Relaxed structures: Mn2IrGe

In Mn2IrGe, one Ge atom in 8 was replaced by As or Sn. All runs used one cell of 32 atoms, in which the atoms and the lattice relaxed.

As substituting for Ge in Mn2IrGe (F-43m), 1 in 8, spin-polarized, relaxed in PBEsol:
{"group": "F-43m", "cell": {"a": 11.716}, "sites": [["As", "4d", 0.25, 0.25, 0.75], ["Ge", "4c", 0.25, 0.25, 0.25], ["Ge", "24f", 0, 0, 0.2518], ["Ir", "16e", 0.1236, 0.1236, 0.8764], ["Ir", "16e", 0.1255, 0.1255, 0.3745], ["Mn", "4a", 0, 0, 0], ["Mn", "4b", 0, 0, 0.5], ["Mn", "16e", 0.125, 0.125, 0.125], ["Mn", "16e", 0.1288, 0.1288, 0.6288], ["Mn", "24g", 0.0006, 0.25, 0.25]]}

Sn substituting for Ge in Mn2IrGe (F-43m), 1 in 8, spin-polarized, relaxed in PBEsol (doubtful):
{"group": "F-43m", "cell": {"a": 11.774}, "sites": [["Ge", "4c", 0.25, 0.25, 0.25], ["Ge", "24f", 0, 0, 0.2522], ["Ir", "16e", 0.1204, 0.1204, 0.8796], ["Ir", "16e", 0.126, 0.126, 0.374], ["Mn", "4a", 0, 0, 0], ["Mn", "4b", 0, 0, 0.5], ["Mn", "16e", 0.1202, 0.1202, 0.6202], ["Mn", "16e", 0.125, 0.125, 0.125], ["Mn", "24g", 0.0004, 0.25, 0.75], ["Sn", "4d", 0.25, 0.25, 0.75]]}
